Relaxed structures: Zr3TiIn3Se8

One point defect at a time was put into Zr3TiIn3Se8: Zr vacancy; Se-on-Zr antisite. The perfect cell has 30 atoms. Its lattice was held, and the atoms relaxed.

Zr3TiIn3Se8 (R-3m), relaxed in PBEsol:
{"group": "R-3m", "cell": {"a": 7.329, "c": 23.598}, "sites": [["In", "9d", 0, 0.5, 0.5], ["Se", "6c", 0, 0, 0.2627], ["Se", "18h", 0.0106, 0.5053, 0.735], ["Ti", "3a", 0, 0, 0], ["Zr", "9e", 0, 0.5, 0]]}

A neutral Zr vacancy in Zr3TiIn3Se8 (R-3m), 30-atom cell, relaxed in PBEsol:
{"group": "C2/m", "cell": {"a": 12.694, "b": 7.329, "c": 16.291, "beta": 105.05}, "sites": [["In", "4i", 0.2339, 0.5, 0.7096], ["In", "8j", 0.0034, 0.2464, 0.7433], ["Se", "4i", 0.1269, 0, 0.3999], ["Se", "4i", 0.1271, 0, 0.8978], ["Se", "4i", 0.1276, 0.5, 0.3981], ["Se", "4i", 0.1321, 0.5, 0.8947], ["Se", "8j", 0.1088, 0.2475, 0.5948], ["Se", "8j", 0.1147, 0.2406, 0.1015], ["Ti", "2a", 0, 0, 0], ["Ti", "2d", 0, 0.5, 0.5], ["Zr", "2b", 0, 0.5, 0], ["Zr", "4e", 0.25, 0.25, 0], ["Zr", "4f", 0.25, 0.25, 0.5]]}

A neutral Se-on-Zr antisite in Zr3TiIn3Se8 (R-3m), 30-atom cell, relaxed in PBEsol:
30
Lattice="-3.6644 6.347 0 7.3289 0 0 3.6644 2.1157 -15.732" pbc="T T T"
Zr 5.447 5.227 -15.656
Zr 9.097 5.229 -15.663
Zr 3.603 8.419 -15.656
Ti 7.267 8.393 -15.711
Se 3.608 4.09 -14.083
Se 1.689 7.376 -14.104
Se 5.518 7.383 -14.112
Se 7.28 4.187 -13.959
In 5.44 3.052 -11.702
In 1.946 3.07 -11.603
In -0.041 6.562 -11.571
Se 1.571 5.222 -9.743
Se 5.625 5.195 -9.705
Se 7.334 2.041 -9.563
Se 3.717 2.089 -9.32
Ti 7.368 4.038 -8.015
Se 3.88 5.273 -7.866
Zr 1.951 7.192 -7.829
Zr 5.487 7.307 -7.838
Se 1.893 3.25 -6.525
Se 5.53 3.151 -6.514
Se -0.007 6.11 -6.364
Se 3.584 6.569 -5.615
In 0.057 2.703 -4.489
In -1.826 5.237 -3.857
In 1.699 5.338 -3.801
Se 1.72 0.979 -1.559
Se 5.492 0.981 -1.559
Se 3.602 4.236 -1.585
Se -0.056 4.159 -1.534
